Orthorhombic SrCaAu2As2 from first principles

SrCaAu2As2 was derived from LaAuAs (P63/mmc) by replacing La by Sr, then replacing 50% of the Sr by Ca in an ordered pattern.

How was it computed?
Our DFT code relaxed the cell in r2SCAN, with our DFT code's soft PAW datasets, plane waves to 500 eV, Gaussian smearing of 0.02 eV. A copy was also relaxed with PBEsol (our DFT code), the machine-learned potential SevenNet-l3i5 and the hybrid PBEsol0 (our DFT code).

Computing times, on virtual CPUs of a shared AMD EPYC server
Method | k-points | One run
r2SCAN (our DFT code) | 6×6×6 | 3.4 min on 1 CPU
PBEsol (our DFT code) | 6×6×6 | 2.3 min on 1 CPU
r2SCAN+D3(BJ)-ATM (our DFT code) | 6×6×6 | 1.7 min on 1 CPU
PBEsol0 (our DFT code) | 4×4×4 | 80 s on 4 CPUs
HSE06 (VASP) | 3×3×3 | not given
SevenNet-l3i5 | n/a | under 1 s on 1 CPU
One run is the wall time to compute the 12-atom cell from scratch, at fixed geometry with those k-points, plus any analysis of its bands, orbitals and charges, which differs between methods. Semilocal runs correct the energies, forces and stresses of PBEsol0 (our DFT code) for a coarse k-mesh, and a single run's time leaves them out.

PBEsol0 is a global hybrid on PBEsol.

Where are the atoms?
Orthorhombic, Imm2 (No. 44), with a = 4.451 Å, b = 16.521 Å, c = 7.707 Å
As 2b (1/2, 0, 0.165), 2a (0, 0, 0.670), 4d (0, 0.2517, 0.334)
Ca 4d (0, 0.1246, 0.998)
Sr 4d (0, 0.3748, 0.001)
Au 4d (0, 0.2519, 0.667), 2a (0, 0, 0.329), 2b (0, 1/2, 0.337)

What does the calculation predict?
Formation energy (eV/atom): r2SCAN gives −1.024, PBEsol gives −0.902, SevenNet-l3i5 gives −0.902
Volume per atom (Å³): r2SCAN gives 23.62, PBEsol gives 22.95, SevenNet-l3i5 gives 24.37, PBEsol0 gives 22.85
Bulk modulus (GPa): PBEsol gives 66, SevenNet-l3i5 gives 53
Shear modulus (GPa): PBEsol gives 33, SevenNet-l3i5 gives 20
Debye temperature from elasticity (K): PBEsol gives 236, SevenNet-l3i5 gives 185

It has no band gap in r2SCAN.

What is known of its stability?
At 0 K, r2SCAN finds no imaginary vibration at the zone centre.